Crystal record: YSeS (Pmmn)

This crystal was built from ScSe2 (C2/m) by replacing Sc by Y, then making a 2 + 2 superlattice of Se and S (100) planes.

Structure relaxed by r2SCAN in the program VASP. Also run on that structure: the hybrid HSE06 (VASP). Relaxed separately: PBEsol (VASP).

Computing times, on virtual CPUs of a shared Intel Xeon server
Method | k-points | One run
r2SCAN (VASP) | 4×3×2 | 4.1 min on 8 CPUs
PBEsol (VASP) | 4×3×2 | 4.9 min on 4 CPUs
r2SCAN-L (VASP) | 4×3×2 | 5.2 min on 4 CPUs
HSE06 (VASP) | 2×2×1 | 9.8 min on 12 CPUs
HSEsol (VASP) | 2×2×1 | 6.4 min on 12 CPUs
One run is the wall time to compute the 24-atom cell from scratch, at fixed geometry with those k-points, plus any analysis of its bands, orbitals and charges, which differs between methods.

A machine-learned potential finds that this structure, once disturbed, distorts and gains at least 17 meV per atom. The formation energy's elemental references include the S8 molecule. Optical values are for the mean permittivity over polarisations, from direct transitions, broadened by 0.1 eV or more, and lack excitons, local fields and phonons. They have a k-mesh of their own (6×4×4), which can leave them a few per cent off. For HSE06 they come from the transitions of r2SCAN, all moved by the difference between the direct gaps, which can jump by a few tenths of an eV where that gap changes its k-point or its bands. The onset of absorption is not the band gap. In tests on known crystals, it was typically 23% too low in PBEsol and 8% too low in r2SCAN, but 9% too high with the hybrid HSE06.

The crystal is orthorhombic (Pmmn). Its primitive cell in extended XYZ format, in Å:
24
Lattice="-0.0002 5.559 0 0 0 8.034 13.0578 0.0005 0" pbc="T T T"
Y 2.001 0 0.048
Y 1.957 0 3.965
Y 8.529 2.78 1.96
Y 8.486 2.78 6.078
Y 11.057 0 0.048
Y 11.101 0 3.965
Y 4.528 2.78 1.96
Y 4.572 2.78 6.078
S 2.74 2.78 0.005
S 9.269 0 2.004
S 10.318 2.78 0.005
S 3.789 0 2.004
S 6.529 3.836 0.012
S 0 1.056 1.997
S 6.529 1.724 0.012
S 0 4.503 1.997
Se 2.672 2.78 4.013
Se 9.201 0 6.029
Se 10.386 2.78 4.013
Se 3.857 0 6.029
Se 6.529 3.972 3.995
Se 0 1.192 6.048
Se 6.529 1.588 3.995
Se 0 4.367 6.048

At 0 K, the machine-learned potential MACE-MPA-0 finds it unstable, with imaginary vibration at the zone centre (down to 43i cm⁻¹).

Method | Band gap (eV) | Formation energy (eV/atom) | Volume per atom (Å³) | Onset of strong absorption (10 per μm), in eV
r2SCAN | 0.72 | −1.897 | 24.30 | 3.12
HSE06 | 1.40 | n/a | n/a | 3.68
PBEsol | 0.05 | −1.669 | 23.19 | 2.51

In r2SCAN the gap is indirect; the valence edge is mainly Se p and S p; the conduction edge is mainly Se p.